Computed properties of CaPtN (P4/mmm)

This crystal was derived from CaRhN (P4/mmm) by replacing Rh by Pt.

How was it computed?
Structure relaxed by r2SCAN in our DFT code. Relaxed separately: PBEsol (our DFT code).

Computing times, on virtual CPUs of a shared AMD EPYC server
Method | k-points | One run
r2SCAN (our DFT code) | 10×10×10 | 28 s on 1 CPU
PBEsol (our DFT code) | 10×10×10 | 14 s on 1 CPU
r2SCAN-L (VASP) | 10×10×10 | not given
r2SCAN+D3(BJ)-ATM+SOC (our DFT code) | 10×10×10 | 42 s on 1 CPU
HSE06 (our DFT code) | 8×8×8 | 30 s on 2 CPUs
RPA@r2SCAN (VASP) | n/a | not given
One run is the wall time to compute the 3-atom cell from scratch, at fixed geometry with those k-points, plus any analysis of its bands, orbitals and charges, which differs between methods. The RPA's time for a cell covers about twenty starts of its program, on the primitive cell and several k-meshes, which count as one run.

The plasma energy is the unscreened one, from the bands' slopes on the Fermi surface, which was sampled on a fine grid of its own, and not on the k-mesh. It is not the plasmon's energy, which is shifted by transitions between bands. Among metals that have been measured, Drude fits to optical data mostly come within 10% of such values for simple and noble metals. They are up to about 40% lower for transition metals and their compounds, and lower still for strongly correlated ones. The mean over directions is a root mean square, and can be far from the value in any one direction: here the values in the basal plane and along c differ by a factor of up to 5.6. In so anisotropic a metal, the value for the direction that conducts least is rough, and can be off twofold or more. Spin-orbit coupling can matter with Pt: in tests on metals with 5d elements, it lowered the plasma energy by 5% typically and 17% at most. The resistivity is only the part that phonons cause in a perfect, ordered crystal, by the Boltzmann equation with harmonic phonons and no thermal expansion. In tests, half of 74 compounds measured 1.1 to 2 times r2SCAN's value, or 1.2 to 2.1 times PBEsol's, in part from their defects. A quarter measured more, carbides often several times as much, and a few about a third less than was computed. Spin-orbit coupling is left out, and can matter with Pt: in tests with Ta, W, Re, Ir and Pt, leaving it out put the resistivity 4 to 36% low. The mean over directions is the inverse of the mean conductivity, and is near a polycrystal's value.

What does the calculation predict?
Property | Method and value
Formation energy (eV/atom) | r2SCAN gives −0.838, PBEsol gives −0.774
Volume per atom (Å³) | r2SCAN gives 16.55, PBEsol gives 16.17
Resistivity from phonons at 300 K (mean over directions), in μΩ cm | r2SCAN gives 4.46, PBEsol gives 4.19
Drude plasma energy (mean over directions), in eV | r2SCAN gives 5.69, PBEsol gives 5.66

It has no band gap in r2SCAN, and the states at the Fermi level are mainly N p and Pt d. It has none in HSE06 either. Local-orbital optB88-vdW in the program SIESTA disagrees on the formation energy, giving −1.058 eV/atom.

What is known of its stability?
At 0 K, r2SCAN finds no imaginary vibration in a supercell of 192 atoms. The RPA's numerical error is about 5 meV per atom in a crystal with a clear gap and 15 in one without, or at times three times that, so it doesn't resolve smaller differences. In RPA@r2SCAN (VASP), at the r2SCAN geometry, this crystal's formation energy from the elements is −0.659 eV/atom.

Where are the atoms?
data_CaPtN
_symmetry_space_group_name_H-M 'P4/mmm'
_symmetry_Int_Tables_number 123
_cell_length_a 3.607
_cell_length_b 3.607
_cell_length_c 3.815
_cell_angle_alpha 90
_cell_angle_beta 90
_cell_angle_gamma 90
loop_
_atom_site_label
_atom_site_fract_x
_atom_site_fract_y
_atom_site_fract_z
N1 0.5 0.5 0
Ca1 0 0 0
Pt1 0.5 0.5 0.5